Computed properties of CsRbBi2S4 (C2)

The starting structure is a calculated one from the Open Quantum Materials Database.

How was it computed?
HSE06: hybrid DFT (our DFT code), gave the structure
r2SCAN: meta-GGA DFT (our DFT code), relaxed for itself
PET-OMat-S: machine-learned potential, relaxed for itself

Computing times, on virtual CPUs of a shared AMD EPYC server
Method | k-points | One run
HSE06 (our DFT code) | 3×3×3 | 89 s on 1 CPU
r2SCAN (our DFT code) | 5×5×5 | 2.3 min on 1 CPU
LAK (VASP) | 5×5×5 | not given
MS1 (VASP) | 5×5×5 | not given
RS-DDH (our DFT code) | 3×3×3 | 91 s on 1 CPU
PET-OMat-S | n/a | under 1 s on 1 CPU
One run is the wall time to compute the 8-atom cell from scratch, at fixed geometry with those k-points, plus any analysis of its bands, orbitals and charges, which differs between methods. One run of RS-DDH (our DFT code) leaves out the run for its permittivity. Semilocal runs correct the energies, forces and stresses of HSE06 (our DFT code) for a coarse k-mesh, and a single run's time leaves them out.

Spin-orbit coupling is left out of the properties listed below, though the crystal holds Bi. The formation energy's elemental references include the S8 molecule. The HSE06 k-mesh is coarse, which can put its gap about 0.05 eV off.

Where are the atoms?
data_CsRbBi2S4
_symmetry_space_group_name_H-M 'C2'
_symmetry_Int_Tables_number 5
_cell_length_a 9.268
_cell_length_b 10.268
_cell_length_c 7.198
_cell_angle_alpha 90
_cell_angle_beta 120.69
_cell_angle_gamma 90
loop_
_atom_site_label
_atom_site_fract_x
_atom_site_fract_y
_atom_site_fract_z
S1 0.3048 0.062 0.541
S2 0.3034 0.2216 0.0383
Rb1 0 0.2819 0.5
Cs1 0 0.0025 0
Bi1 0 0.5691 0
Bi2 0 0.7147 0.5

Cs has 6 S at 3.50 to 3.51 Å; Rb has 6 S at 3.49 to 3.51 Å; Bi has 4 S at 2.52 to 2.86 Å.

What does the calculation predict?
Property | HSE06 | r2SCAN | PET-OMat-S
Band gap (eV) | 2.63 | 2.13 | n/a
Formation energy (eV/atom) | −0.797 | −0.888 | −0.745
Volume per atom (Å³) | 36.82 | 36.11 | 37.68
Bulk modulus (GPa) | n/a | n/a | 13
Shear modulus (GPa) | n/a | n/a | 7
Debye temperature from elasticity (K) | n/a | n/a | 129

In HSE06 the gap is indirect.

What is known of its stability?
At 0 K, HSE06 finds no imaginary vibration at the zone centre.